Relaxed structures: Rh2Co3

Films of Rh2Co3 with (101) faces were cut to different thicknesses. Each has the bulk's composition, and bare surfaces. Indices refer to the conventional cell of the ordered crystal (I4/mmm). On the cubic axes of the simpler crystal in which Co and Rh aren't told apart, (101) is of the type {551}. The in-plane lattice was held at the bulk's, and all atoms relaxed.

The (101) surface of Rh2Co3 (I4/mmm), 5.1 Å film, spin-polarized, relaxed in PBEsol:
10
Lattice="2.599 0 0 -1.2995 8.8088 0 0 0 17.6721" pbc="T T F"
Co 1.3 1.285 6.661
Rh 1.3 5.227 7.211
Co 1.3 8.273 7.566
Rh 0 3.047 7.88
Co 0 6.659 8.763
Co 1.3 1 8.909
Rh 1.3 4.612 9.792
Co 1.3 8.195 10.106
Rh 0 2.432 10.461
Co 0 6.373 11.011

The (101) surface of Rh2Co3 (I4/mmm), 7.7 Å film, spin-polarized, relaxed in PBEsol:
15
Lattice="2.599 0 0 -1.2995 8.8088 0 0 0 20.2427" pbc="T T F"
Co 1.3 1.298 6.738
Rh 1.3 5.172 7.118
Co 1.3 8.342 7.645
Rh 0 3.027 7.941
Co 0 6.624 8.664
Co 1.3 1.008 9.051
Rh 1.3 4.677 9.642
Co 1.3 8.042 10.121
Rh 0 2.598 10.601
Co 0 6.267 11.192
Co 1.3 0.651 11.579
Rh 1.3 4.249 12.302
Co 1.3 7.742 12.597
Rh 0 2.103 13.125
Co 0 5.977 13.504

The (101) surface of Rh2Co3 (I4/mmm), 10.3 Å film, spin-polarized, relaxed in PBEsol:
20
Lattice="2.599 0 0 -1.2995 8.8088 0 0 0 22.8133" pbc="T T F"
Co 1.3 1.276 6.747
Rh 1.3 5.224 7.12
Co 1.3 8.32 7.667
Rh 0 3.041 7.896
Co 0 6.632 8.73
Co 1.3 1.023 9.046
Rh 1.3 4.648 9.618
Co 1.3 8.096 10.167
Rh 0 2.575 10.616
Co 0 6.259 11.139
Co 1.3 0.633 11.675
Rh 1.3 4.317 12.197
Co 1.3 7.605 12.646
Rh 0 2.244 13.195
Co 0 5.869 13.768
Co 1.3 0.259 14.083
Rh 1.3 3.851 14.918
Co 1.3 7.381 15.146
Rh 0 1.668 15.694
Co 0 5.616 16.066
